Relaxed structures: Mg2Cd3STe4

In Mg2Cd3STe4, one Cd atom in 9 (site 1 of 3) was replaced by Al or Cu. All runs used one cell of 30 atoms, in which the atoms and the lattice relaxed.

Mg2Cd3STe4 (Cm), relaxed in r2SCAN:
{"group": "Cm", "cell": {"a": 14.945, "b": 4.505, "c": 11.042, "beta": 119.99}, "sites": [["Cd", "2a", 0.1191, 0.5, 0.4066], ["Cd", "2a", 0.1962, 0, 0.8038], ["Cd", "2a", 0.3076, 0.5, 0.227], ["Mg", "2a", 0.3813, 0, 0.5706], ["Mg", "2a", 0.4945, 0.5, 0.9911], ["S", "2a", 0.3079, 0.5, 0.4608], ["Te", "2a", 0.0061, 0, 0.2507], ["Te", "2a", 0.0899, 0.5, 0.6414], ["Te", "2a", 0.2019, 0, 0.064], ["Te", "2a", 0.3955, 0, 0.8339]]}

Mg2Cd3STe4 (Cm), relaxed in PBEsol:
{"group": "Cm", "cell": {"a": 14.797, "b": 4.48, "c": 10.943, "beta": 119.87}, "sites": [["Cd", "2a", 0.1191, 0.5, 0.4071], ["Cd", "2a", 0.1962, 0, 0.804], ["Cd", "2a", 0.3074, 0.5, 0.2263], ["Mg", "2a", 0.3806, 0, 0.5686], ["Mg", "2a", 0.4943, 0.5, 0.9915], ["S", "2a", 0.3071, 0.5, 0.4591], ["Te", "2a", 0.0066, 0, 0.253], ["Te", "2a", 0.091, 0.5, 0.6427], ["Te", "2a", 0.2029, 0, 0.0645], ["Te", "2a", 0.395, 0, 0.8331]]}

Mg2Cd3STe4 (Cm), relaxed in r2SCAN+rVV10:
{"group": "Cm", "cell": {"a": 14.871, "b": 4.485, "c": 10.985, "beta": 120.09}, "sites": [["Cd", "2a", 0.1194, 0.5, 0.4069], ["Cd", "2a", 0.196, 0, 0.8042], ["Cd", "2a", 0.3082, 0.5, 0.2275], ["Mg", "2a", 0.3809, 0, 0.5699], ["Mg", "2a", 0.4942, 0.5, 0.9906], ["S", "2a", 0.3082, 0.5, 0.4611], ["Te", "2a", 0.0063, 0, 0.2507], ["Te", "2a", 0.0897, 0.5, 0.6413], ["Te", "2a", 0.2021, 0, 0.0645], ["Te", "2a", 0.395, 0, 0.8332]]}

Al substituting for Cd (site 1 of 3) in Mg2Cd3STe4 (Cm), 1 in 9, relaxed in r2SCAN:
30
Lattice="7.4543 -6.74 -0.0677 7.4543 6.74 -0.0677 -5.5085 0 9.6432" pbc="T T T"
Mg 7.422 -2.218 -0.004
Mg 7.422 2.218 -0.004
Mg 0.021 0 0.078
Te 8.102 -4.467 1.479
Te 8.046 0 1.536
Te 8.102 4.467 1.479
Cd 10.88 0 1.801
Cd 3.455 -2.286 1.892
Cd 3.455 2.286 1.892
Te 4.203 -4.52 3.452
Te 4.031 0 3.548
Te 4.203 4.52 3.452
Mg 6.95 -4.468 4.032
Mg 6.95 4.468 4.032
Mg 6.836 0 4.073
S 7.35 -2.237 5.095
S 7.35 2.237 5.095
S 0.179 0 5.187
Cd 2.421 -4.51 5.646
Cd 2.421 4.51 5.646
Al 2.432 0 5.683
Te 3.151 -2.13 7.092
Te 10.693 0 7.107
Te 3.151 2.13 7.092
Cd 6.054 -2.213 7.329
Cd 6.054 2.213 7.329
Cd -1.354 0 7.412
Te 6.713 0 8.947
Te -0.779 -2.269 8.994
Te -0.779 2.269 8.994

Al substituting for Cd (site 1 of 3) in Mg2Cd3STe4 (Cm), 1 in 9, relaxed in PBEsol:
30
Lattice="7.3788 -6.7028 -0.0581 7.3788 6.7028 -0.0581 -5.441 0 9.5673" pbc="T T T"
Mg 7.355 -2.209 0.006
Mg 7.355 2.209 0.006
Mg 0.036 0 0.064
Te 8.021 -4.448 1.49
Te 7.972 0 1.544
Te 8.021 4.448 1.49
Cd 10.774 0 1.798
Cd 3.422 -2.267 1.874
Cd 3.422 2.267 1.874
Te 4.15 -4.491 3.41
Te 4.15 4.491 3.41
Te 3.995 0 3.502
Mg 6.877 -4.45 4.033
Mg 6.877 4.45 4.033
Mg 6.776 0 4.074
S 7.281 -2.227 5.088
S 7.281 2.227 5.088
S 0.156 0 5.175
Cd 2.405 -4.481 5.6
Al 2.419 0 5.645
Cd 2.405 4.481 5.6
Te 3.142 -2.135 7.034
Te 10.608 0 7.036
Te 3.142 2.135 7.034
Cd 6.001 -2.197 7.291
Cd 6.001 2.197 7.291
Cd -1.325 0 7.371
Te -0.77 -2.259 8.92
Te 6.649 0 8.886
Te -0.77 2.259 8.92

Al substituting for Cd (site 1 of 3) in Mg2Cd3STe4 (Cm), 1 in 9, relaxed in r2SCAN+rVV10:
30
Lattice="7.4901 -6.6855 -0.1106 7.4901 6.6855 -0.1106 -5.5916 0 9.5238" pbc="T T T"
Mg 7.453 -2.195 -0.05
Mg 7.453 2.195 -0.05
Mg -0.001 0 0.117
Te 8.143 -4.419 1.436
Te 8.143 4.419 1.436
Te 8.086 0 1.49
Cd 10.903 0 1.692
Cd 3.459 -2.273 1.815
Cd 3.459 2.273 1.815
Te 4.215 -4.485 3.377
Te 4.082 0 3.438
Te 4.215 4.485 3.377
Mg 6.951 -4.448 3.953
Mg 6.854 0 3.988
Mg 6.951 4.448 3.953
S 7.352 -2.225 4.992
S 7.352 2.225 4.992
S 0.183 0 5.108
Cd 2.384 -4.474 5.523
Al 2.439 0 5.543
Cd 2.384 4.474 5.523
Te 3.149 -2.116 6.968
Te 10.649 0 6.963
Te 3.149 2.116 6.968
Cd 6.025 -2.212 7.185
Cd -1.488 0 7.207
Cd 6.025 2.212 7.185
Te -0.823 -2.216 8.842
Te 6.699 0 8.767
Te -0.823 2.216 8.842

Cu substituting for Cd (site 1 of 3) in Mg2Cd3STe4 (Cm), 1 in 9, spin-polarized, relaxed in r2SCAN:
30
Lattice="7.435 -6.652 -0.005 7.435 6.652 -0.005 -5.4135 0 9.5548" pbc="T T T"
Mg 7.472 -2.202 0.005
Mg 7.472 2.202 0.005
Mg 0.052 0 0.078
Te 8.113 -4.41 1.557
Te 8.05 0 1.584
Te 8.113 4.41 1.557
Cd 3.472 -2.171 1.931
Cd 10.856 0 1.859
Cd 3.472 2.171 1.931
Te 4.196 -4.444 3.444
Te 4.196 4.444 3.444
Te 4.056 0 3.633
Mg 6.941 -4.463 4.108
Mg 6.832 0 4.12
Mg 6.941 4.463 4.108
S 7.38 -2.223 5.168
S 0.103 0 5.172
S 7.38 2.223 5.168
Cu 2.365 0 5.622
Cd 2.463 -4.394 5.68
Cd 2.463 4.394 5.68
Te 3.23 -2.03 7.029
Te 3.23 2.03 7.029
Te 10.767 0 7.144
Cd -1.253 0 7.34
Cd 6.029 -2.209 7.37
Cd 6.029 2.209 7.37
Te 6.809 0 8.947
Te -0.659 -2.225 8.963
Te -0.659 2.225 8.963

Cu substituting for Cd (site 1 of 3) in Mg2Cd3STe4 (Cm), 1 in 9, spin-polarized, relaxed in PBEsol:
30
Lattice="7.3579 -6.6203 0.0082 7.3579 6.6203 0.0082 -5.3404 0 9.4557" pbc="T T T"
Mg 0.056 0 0.081
Te 8.036 -4.385 1.564
Te 7.968 0 1.585
Te 8.036 4.385 1.564
Cd 3.445 -2.158 1.922
Cd 10.744 0 1.862
Cd 3.445 2.158 1.922
Te 4.152 -4.422 3.404
Te 4.152 4.422 3.404
Te 4.007 0 3.601
Mg 6.876 -4.439 4.106
Mg 6.766 0 4.116
Mg 6.876 4.439 4.106
S 0.116 0 5.138
S 7.319 -2.211 5.151
S 7.319 2.211 5.151
Cd 2.455 -4.372 5.636
Cu 2.335 0 5.563
Cd 2.455 4.372 5.636
Te 3.211 -2.009 6.93
Te 3.211 2.009 6.93
Te 10.672 0 7.078
Cd 5.971 -2.199 7.321
Cd -1.232 0 7.28
Cd 5.971 2.199 7.321
Te -0.643 -2.215 8.872
Te 6.743 0 8.87
Te -0.643 2.215 8.872
Mg 2.068 -2.194 9.459
Mg 2.068 2.194 9.459

Cu substituting for Cd (site 1 of 3) in Mg2Cd3STe4 (Cm), 1 in 9, spin-polarized, relaxed in r2SCAN+rVV10:
30
Lattice="7.3966 -6.6117 -0.006 7.3966 6.6117 -0.006 -5.3869 0 9.5119" pbc="T T T"
Mg 7.436 -2.191 0.004
Mg 7.436 2.191 0.004
Mg 0.054 0 0.083
Te 8.074 -4.381 1.556
Te 8.005 0 1.582
Te 8.074 4.381 1.556
Cd 10.798 0 1.843
Cd 3.461 -2.154 1.918
Cd 3.461 2.154 1.918
Te 4.175 -4.418 3.428
Te 4.175 4.418 3.428
Te 4.036 0 3.62
Mg 6.906 -4.435 4.092
Mg 6.797 0 4.105
Mg 6.906 4.435 4.092
S 7.339 -2.21 5.144
S 0.101 0 5.146
S 7.339 2.21 5.144
Cu 2.349 0 5.591
Cd 2.448 -4.366 5.651
Cd 2.448 4.366 5.651
Te 3.208 -2.013 6.996
Te 3.208 2.013 6.996
Te 10.71 0 7.112
Cd 5.991 -2.195 7.331
Cd -1.251 0 7.3
Cd 5.991 2.195 7.331
Te -0.657 -2.212 8.919
Te 6.774 0 8.903
Te -0.657 2.212 8.919
